Relaxed structures: GaAl2As3

Biaxial strain was applied to GaAl2As3 in the (0001) plane. Positive strain is tensile. Indices refer to the conventional cell of the ordered crystal (P3m1). On the cubic axes of the simpler crystal in which Al and Ga aren't told apart, (0001) is of the type {111}. The atoms and the rest of the lattice relaxed, so that the only stress is the imposed one.

GaAl2As3 (P3m1), relaxed in revPBE+D3(BJ) (VASP):
{"group": "P3m1", "cell": {"a": 3.991, "c": 9.768}, "sites": [["Al", "1b", "1/3", "2/3", 0.6667], ["Al", "1c", "2/3", "1/3", 0.3339], ["As", "1a", 0, 0, 0.7489], ["As", "1b", "1/3", "2/3", 0.4166], ["As", "1c", "2/3", "1/3", 0.0842], ["Ga", "1a", 0, 0, 0.9997]]}

GaAl2As3 (P3m1), +0.5% biaxial strain in the (0001) plane, relaxed in r2SCAN (our DFT code):
{"group": "P3m1", "cell": {"a": 4.033, "c": 9.803}, "sites": [["Al", "1b", "1/3", "2/3", 0.6675], ["Al", "1c", "2/3", "1/3", 0.3339], ["As", "1a", 0, 0, 0.7493], ["As", "1b", "1/3", "2/3", 0.4163], ["As", "1c", "2/3", "1/3", 0.0832], ["Ga", "1a", 0, 0, 0.9999]]}

GaAl2As3 (P3m1), +0.5% biaxial strain in the (0001) plane, relaxed in PBEsol (our DFT code):
{"group": "P3m1", "cell": {"a": 4.03, "c": 9.791}, "sites": [["Al", "1b", "1/3", "2/3", 0.6676], ["Al", "1c", "2/3", "1/3", 0.3338], ["As", "1a", 0, 0, 0.7495], ["As", "1b", "1/3", "2/3", 0.4162], ["As", "1c", "2/3", "1/3", 0.0829], ["Ga", "1a", 0, 0, 0.0001]]}

GaAl2As3 (P3m1), +0.5% biaxial strain in the (0001) plane, relaxed in revPBE+D3(BJ) (VASP):
{"group": "P3m1", "cell": {"a": 4.011, "c": 9.743}, "sites": [["Al", "1b", "1/3", "2/3", 0.6671], ["Al", "1c", "2/3", "1/3", 0.3344], ["As", "1a", 0, 0, 0.7484], ["As", "1b", "1/3", "2/3", 0.4161], ["As", "1c", "2/3", "1/3", 0.0839], ["Ga", "1a", 0, 0, 0.0001]]}

GaAl2As3 (P3m1), +1% biaxial strain in the (0001) plane, relaxed in r2SCAN (our DFT code):
{"group": "P3m1", "cell": {"a": 4.054, "c": 9.78}, "sites": [["Al", "1b", "1/3", "2/3", 0.6678], ["Al", "1c", "2/3", "1/3", 0.3342], ["As", "1a", 0, 0, 0.7489], ["As", "1b", "1/3", "2/3", 0.4159], ["As", "1c", "2/3", "1/3", 0.0829], ["Ga", "1a", 0, 0, 0.0002]]}

GaAl2As3 (P3m1), +1% biaxial strain in the (0001) plane, relaxed in PBEsol (our DFT code):
{"group": "P3m1", "cell": {"a": 4.05, "c": 9.766}, "sites": [["Al", "1b", "1/3", "2/3", 0.6679], ["Al", "1c", "2/3", "1/3", 0.3342], ["As", "1a", 0, 0, 0.7491], ["As", "1b", "1/3", "2/3", 0.4158], ["As", "1c", "2/3", "1/3", 0.0826], ["Ga", "1a", 0, 0, 0.0004]]}

GaAl2As3 (P3m1), +1% biaxial strain in the (0001) plane, relaxed in revPBE+D3(BJ) (VASP):
{"group": "P3m1", "cell": {"a": 4.031, "c": 9.719}, "sites": [["Al", "1b", "1/3", "2/3", 0.6674], ["Al", "1c", "2/3", "1/3", 0.3348], ["As", "1a", 0, 0, 0.748], ["As", "1b", "1/3", "2/3", 0.4157], ["As", "1c", "2/3", "1/3", 0.0836], ["Ga", "1a", 0, 0, 0.0005]]}

GaAl2As3 (P3m1), +1.5% biaxial strain in the (0001) plane, relaxed in r2SCAN (our DFT code):
{"group": "P3m1", "cell": {"a": 4.074, "c": 9.759}, "sites": [["Al", "1b", "1/3", "2/3", 0.6681], ["Al", "1c", "2/3", "1/3", 0.3346], ["As", "1a", 0, 0, 0.7485], ["As", "1b", "1/3", "2/3", 0.4156], ["As", "1c", "2/3", "1/3", 0.0827], ["Ga", "1a", 0, 0, 0.0005]]}

GaAl2As3 (P3m1), +1.5% biaxial strain in the (0001) plane, relaxed in PBEsol (our DFT code):
{"group": "P3m1", "cell": {"a": 4.07, "c": 9.742}, "sites": [["Al", "1b", "1/3", "2/3", 0.6682], ["Al", "1c", "2/3", "1/3", 0.3346], ["As", "1a", 0, 0, 0.7487], ["As", "1b", "1/3", "2/3", 0.4155], ["As", "1c", "2/3", "1/3", 0.0824], ["Ga", "1a", 0, 0, 0.0007]]}

GaAl2As3 (P3m1), +1.5% biaxial strain in the (0001) plane, relaxed in revPBE+D3(BJ) (VASP):
{"group": "P3m1", "cell": {"a": 4.051, "c": 9.694}, "sites": [["Al", "1b", "1/3", "2/3", 0.6678], ["Al", "1c", "2/3", "1/3", 0.3353], ["As", "1a", 0, 0, 0.7475], ["As", "1b", "1/3", "2/3", 0.4153], ["As", "1c", "2/3", "1/3", 0.0833], ["Ga", "1a", 0, 0, 0.0008]]}

GaAl2As3 (P3m1), +1.5% biaxial strain in the (0001) plane, other dimensions held, relaxed in r2SCAN (our DFT code):
{"group": "P3m1", "cell": {"a": 4.074, "c": 9.825}, "sites": [["Al", "1b", "1/3", "2/3", 0.6678], ["Al", "1c", "2/3", "1/3", 0.3342], ["As", "1a", 0, 0, 0.7489], ["As", "1b", "1/3", "2/3", 0.416], ["As", "1c", "2/3", "1/3", 0.083], ["Ga", "1a", 0, 0, 0.0002]]}

GaAl2As3 (P3m1), +1.5% biaxial strain in the (0001) plane, other dimensions held, relaxed in PBEsol (our DFT code):
{"group": "P3m1", "cell": {"a": 4.07, "c": 9.816}, "sites": [["Al", "1b", "1/3", "2/3", 0.6678], ["Al", "1c", "2/3", "1/3", 0.3342], ["As", "1a", 0, 0, 0.7491], ["As", "1b", "1/3", "2/3", 0.4159], ["As", "1c", "2/3", "1/3", 0.0827], ["Ga", "1a", 0, 0, 0.0004]]}

GaAl2As3 (P3m1), +1.5% biaxial strain in the (0001) plane, other dimensions held, relaxed in revPBE+D3(BJ) (VASP):
{"group": "P3m1", "cell": {"a": 4.051, "c": 9.768}, "sites": [["Al", "1b", "1/3", "2/3", 0.6674], ["Al", "1c", "2/3", "1/3", 0.3348], ["As", "1a", 0, 0, 0.748], ["As", "1b", "1/3", "2/3", 0.4158], ["As", "1c", "2/3", "1/3", 0.0836], ["Ga", "1a", 0, 0, 0.0004]]}
